Relaxed structures: TaPt

Films of TaPt were cut with (001), (010) or (110) faces. Each has the bulk's composition, and bare surfaces. The in-plane lattice was held at the bulk's, and all atoms relaxed.

TaPt (Cmcm), relaxed in r2SCAN (VASP):
{"group": "Cmcm", "cell": {"a": 2.804, "b": 10.381, "c": 4.573}, "sites": [["Pt", "4c", 0, 0.4171, 0.75], ["Ta", "4c", 0, 0.1546, 0.75]]}

The (001) surface of TaPt (Cmcm), 13.4 Å film, relaxed in r2SCAN (VASP):
12
Lattice="5.3766 -0.0075 0 -0.7272 2.7077 0 0 0 24.2076" pbc="T T F"
Pt 0.101 1.479 6.338
Ta 2.727 2.184 6.717
Ta 1.492 0.401 8.496
Pt 4.221 1.134 8.804
Pt 0.549 1.599 10.972
Ta 3.087 2.281 10.955
Pt 4.101 1.101 13.236
Ta 1.562 0.42 13.252
Pt 0.428 1.567 15.404
Ta 3.157 2.3 15.712
Ta 1.922 0.516 17.491
Pt 4.548 1.221 17.869

The (001) surface of TaPt (Cmcm), 13.4 Å film, relaxed in PBEsol (GPAW):
12
Lattice="5.3854 0.0013 0 -0.724 2.6956 0 0 0 24.2076" pbc="T T F"
Pt 0.138 1.482 6.417
Ta 2.763 2.187 6.771
Ta 1.513 0.406 8.572
Pt 4.247 1.141 8.83
Pt 0.515 1.583 10.992
Ta 3.073 2.27 10.964
Ta 1.589 0.427 13.243
Pt 4.146 1.114 13.216
Pt 0.414 1.556 15.378
Ta 3.149 2.291 15.636
Ta 1.899 0.51 17.436
Pt 4.524 1.215 17.791

The (010) surface of TaPt (Cmcm), 10.4 Å film, relaxed in r2SCAN (VASP):
8
Lattice="4.5731 0 0 0 2.8036 0 0 0 21.4731" pbc="T T F"
Ta 3.43 1.402 6.672
Pt 1.143 0 7.276
Pt 3.43 0 9.012
Ta 1.143 1.402 9.757
Ta 3.43 0 11.716
Pt 1.143 1.402 12.461
Pt 3.43 1.402 14.197
Ta 1.143 0 14.801

The (010) surface of TaPt (Cmcm), 10.4 Å film, relaxed in PBEsol (GPAW):
8
Lattice="4.5008 0 0 0 2.7911 0 0 0 21.4731" pbc="T T F"
Ta 3.376 1.396 6.633
Pt 1.125 0 7.263
Pt 3.376 0 8.958
Ta 1.125 1.396 9.786
Ta 3.376 0 11.687
Pt 1.125 1.396 12.515
Pt 3.376 1.396 14.21
Ta 1.125 0 14.84

The (110) surface of TaPt (Cmcm), 10.8 Å film, relaxed in r2SCAN (VASP):
16
Lattice="4.5731 0 0 0 5.3766 0 0 0 22.9519" pbc="T T F"
Ta 1.143 1.781 6.658
Pt 1.143 4.379 7.162
Pt 3.43 0.841 7.507
Ta 3.43 3.483 8.235
Ta 1.143 0.955 9.187
Pt 1.143 3.545 9.909
Pt 3.43 5.202 10.359
Ta 3.43 2.406 11.002
Ta 1.143 0.077 11.95
Pt 1.143 2.658 12.592
Pt 3.43 4.315 13.043
Ta 3.43 1.528 13.765
Ta 1.143 4.376 14.717
Pt 1.143 1.642 15.444
Pt 3.43 3.481 15.79
Ta 3.43 0.701 16.294

The (110) surface of TaPt (Cmcm), 10.8 Å film, relaxed in PBEsol (GPAW):
16
Lattice="4.5008 0 0 0 5.3854 0 0 0 22.9519" pbc="T T F"
Ta 1.125 1.708 6.729
Pt 1.125 4.308 7.194
Pt 3.376 0.65 7.533
Ta 3.376 3.294 8.274
Ta 1.125 0.925 9.259
Pt 1.125 3.521 9.901
Pt 3.376 5.065 10.325
Ta 3.376 2.331 11.063
Ta 1.125 0.156 11.889
Pt 1.125 2.807 12.626
Pt 3.376 4.351 13.051
Ta 3.376 1.562 13.693
Ta 1.125 4.578 14.678
Pt 1.125 1.836 15.419
Pt 3.376 3.564 15.758
Ta 3.376 0.779 16.223
